Trigonal MgZnIn4O8 from first principles

This crystal was derived from MgZnGa4O8 (R3m; itself made from MgGa2O4 by substitution) by replacing Ga by In.

r2SCAN: meta-GGA DFT (our DFT code), gave the structure
HSE06: hybrid DFT (our DFT code), at the r2SCAN geometry

Computing times, on virtual CPUs of a shared AMD EPYC server
Method | k-points | One run
r2SCAN (our DFT code) | 5×5×5 | 66 s on 1 CPU
SCAN+rVV10 (VASP) | 5×5×5 | not given
r2SCAN+D3(BJ)-ATM (our DFT code) | 5×5×5 | 39 s on 1 CPU
DD-r2SCANH (VASP) | 3×3×3 | not given
HSE06 (our DFT code) | 3×3×3 | 61 s on 1 CPU
One run is the wall time to compute the 14-atom cell from scratch, at fixed geometry with those k-points, plus any analysis of its bands, orbitals and charges, which differs between methods. One run of DD-r2SCANH (VASP) leaves out the run for its permittivity.

For the thermal conductivity, force constants were fitted to randomly displaced supercells, with k-meshes of their own, for the phonons' Boltzmann equation with three-phonon, four-phonon and isotope scattering. The crystal is perfect, ordered and at its 0 K volume, and conduction and scattering by electrons are left out. With r2SCAN or PBEsol, half of about 90 measured crystals came within a fifth and nine in ten within a factor of 2, not counting the softest and most anharmonic, for which no value is given. A random alloy can conduct several times less than an ordered one, and tens of times less if its masses differ widely. A learned potential lacks long-range dipole forces, and is typically 10 to 25% from DFT.

Trigonal, R3m (No. 160, hexagonal axes), with a = 6.344 Å, c = 15.192 Å
O 9b (0.1763, 0.3526, 0.0825), 3a (0, 0, 0.2542), 3a (0, 0, 0.7428), 9b (0.0292, 0.5146, 0.2510)
Mg 3a (0, 0, 0.4986)
Zn 3a (0, 0, 0.1214)
In 9b (0.0043, 0.5022, 0.0009), 3a (0, 0, 0.8797)

Method | Band gap (eV) | Formation energy (eV/atom) | Volume per atom (Å³) | Mean lattice thermal conductivity at 300 K (W/(m K))
r2SCAN | 1.84 | −1.942 | 12.61 | 15.0
HSE06 | 2.83 | n/a | n/a | n/a

In r2SCAN the gap is nearly direct; the valence edge is mainly O p; the conduction edge is mainly In s and O s. The hybrid DD-r2SCANH in the program VASP disagrees on the band gap, giving 3.86 eV.

At 0 K, r2SCAN finds no imaginary vibration at the zone centre.